Crystal record: InGa3SeS3 (P3m1)

The starting structure is that of GaS (P6_3/mmc), with 1/4 of the S replaced by Se and 1/4 of the Ga replaced by In in one ordered arrangement.

Structure relaxed by PBE+D3(BJ) in our DFT code. Also run on that structure: G0W0@PBE (VASP). Relaxed separately: the machine-learned potential PET-OMAD-S+D3(BJ).

Computing times, on virtual CPUs of a shared Intel Xeon (Granite Rapids) server
Method | k-points | One run
PBE+D3(BJ) (our DFT code) | 8×8×2 | 49 s on 1 CPU
rSCAN (GPAW) | 8×8×2 | not given
r2SCAN0 (VASP) | 4×4×1 | not given
G0W0@PBE (VASP) | 4×4×1 | not given
PET-OMAD-S+D3(BJ) | n/a | under 1 s on 1 CPU
One run is the wall time to compute the 8-atom cell from scratch, at fixed geometry with those k-points, plus any analysis of its bands, orbitals and charges, which differs between methods.

The G0W0@PBE gap is rough, as its k-mesh is coarse. The formation energy's elemental references include the S8 molecule.

{"space_group": "P3m1 (No. 156)", "abc_angstrom": [3.703, 3.703, 15.793], "angles": [90, 90, 120], "sites": [["S", "1c", 0.6667, 0.3333, 0.6061], ["S", "1c", 0.6667, 0.3333, 0.8922], ["S", "1b", 0.3333, 0.6667, 0.4144], ["Ga", "1b", 0.3333, 0.6667, 0.6711], ["Ga", "1c", 0.6667, 0.3333, 0.1668], ["Ga", "1b", 0.3333, 0.6667, 0.8264], ["Se", "1b", 0.3333, 0.6667, 0.0903], ["In", "1c", 0.6667, 0.3333, 0.3327]]}

Property | PBE+D3(BJ) | G0W0@PBE | PET-OMAD-S+D3(BJ)
Band gap (eV) | 1.10 | 2.07 | n/a
Formation energy (eV/atom) | −0.636 | n/a | −0.623
Volume per atom (Å³) | 23.45 | n/a | 21.97
Bulk modulus (GPa) | 32 | n/a | 40

In PBE+D3(BJ) the gap is direct; the valence edge is mainly S p. The hybrid r2SCAN0 in the program VASP disagrees on the band gap, giving 2.98 eV.

At 0 K, PBE+D3(BJ) finds a vibration that is very soft or unstable, though PBE+D3(BJ) in the program VASP finds no imaginary vibration at the zone centre.